Relaxed structures: CaTiO3

In CaTiO3 at 8 GPa, every Ca atom was replaced by Mg, Zn or Pb. Each began in the structure of CaTiO3, and the atoms and the lattice relaxed at 8 GPa within its symmetry.

CaTiO3 (Pm-3m), at 8 GPa, relaxed in PBEsol (Quantum ESPRESSO):
{"group": "Pm-3m", "cell": {"a": 3.793}, "sites": [["Ca", "1a", 0, 0, 0], ["O", "3c", 0, 0.5, 0.5], ["Ti", "1b", 0.5, 0.5, 0.5]]}

CaTiO3 (Pm-3m), at 8 GPa, relaxed in PBEsol+U (VASP):
{"group": "Pm-3m", "cell": {"a": 3.83}, "sites": [["Ca", "1a", 0, 0, 0], ["O", "3c", 0, 0.5, 0.5], ["Ti", "1b", 0.5, 0.5, 0.5]]}

CaTiO3 (Pm-3m), at 8 GPa, relaxed in BLYP (SIESTA):
{"group": "Pm-3m", "cell": {"a": 3.861}, "sites": [["Ca", "1a", 0, 0, 0], ["O", "3c", 0, 0.5, 0.5], ["Ti", "1b", 0.5, 0.5, 0.5]]}

MgTiO3 (Pm-3m), at 8 GPa, relaxed in PBEsol (Quantum ESPRESSO):
{"group": "Pm-3m", "cell": {"a": 3.754}, "sites": [["Mg", "1a", 0, 0, 0], ["O", "3c", 0, 0.5, 0.5], ["Ti", "1b", 0.5, 0.5, 0.5]]}

MgTiO3 (Pm-3m), at 8 GPa, relaxed in PBEsol+U (VASP):
{"group": "Pm-3m", "cell": {"a": 3.792}, "sites": [["Mg", "1a", 0, 0, 0], ["O", "3c", 0, 0.5, 0.5], ["Ti", "1b", 0.5, 0.5, 0.5]]}

MgTiO3 (Pm-3m), at 8 GPa, relaxed in BLYP (SIESTA):
{"group": "Pm-3m", "cell": {"a": 3.814}, "sites": [["Mg", "1a", 0, 0, 0], ["O", "3c", 0, 0.5, 0.5], ["Ti", "1b", 0.5, 0.5, 0.5]]}

ZnTiO3 (Pm-3m), at 8 GPa, relaxed in PBEsol (Quantum ESPRESSO):
{"group": "Pm-3m", "cell": {"a": 3.751}, "sites": [["O", "3c", 0, 0.5, 0.5], ["Ti", "1b", 0.5, 0.5, 0.5], ["Zn", "1a", 0, 0, 0]]}

ZnTiO3 (Pm-3m), at 8 GPa, relaxed in PBEsol+U (VASP):
{"group": "Pm-3m", "cell": {"a": 3.781}, "sites": [["O", "3c", 0, 0.5, 0.5], ["Ti", "1b", 0.5, 0.5, 0.5], ["Zn", "1a", 0, 0, 0]]}

ZnTiO3 (Pm-3m), at 8 GPa, relaxed in BLYP (SIESTA):
{"group": "Pm-3m", "cell": {"a": 3.817}, "sites": [["O", "3c", 0, 0.5, 0.5], ["Ti", "1b", 0.5, 0.5, 0.5], ["Zn", "1a", 0, 0, 0]]}

PbTiO3 (Pm-3m), at 8 GPa, relaxed in PBEsol (Quantum ESPRESSO):
{"group": "Pm-3m", "cell": {"a": 3.869}, "sites": [["O", "3c", 0, 0.5, 0.5], ["Pb", "1a", 0, 0, 0], ["Ti", "1b", 0.5, 0.5, 0.5]]}

PbTiO3 (Pm-3m), at 8 GPa, relaxed in PBEsol+U (VASP):
{"group": "Pm-3m", "cell": {"a": 3.895}, "sites": [["O", "3c", 0, 0.5, 0.5], ["Pb", "1a", 0, 0, 0], ["Ti", "1b", 0.5, 0.5, 0.5]]}

PbTiO3 (Pm-3m), at 8 GPa, relaxed in BLYP (SIESTA):
{"group": "Pm-3m", "cell": {"a": 3.954}, "sites": [["O", "3c", 0, 0.5, 0.5], ["Pb", "1a", 0, 0, 0], ["Ti", "1b", 0.5, 0.5, 0.5]]}
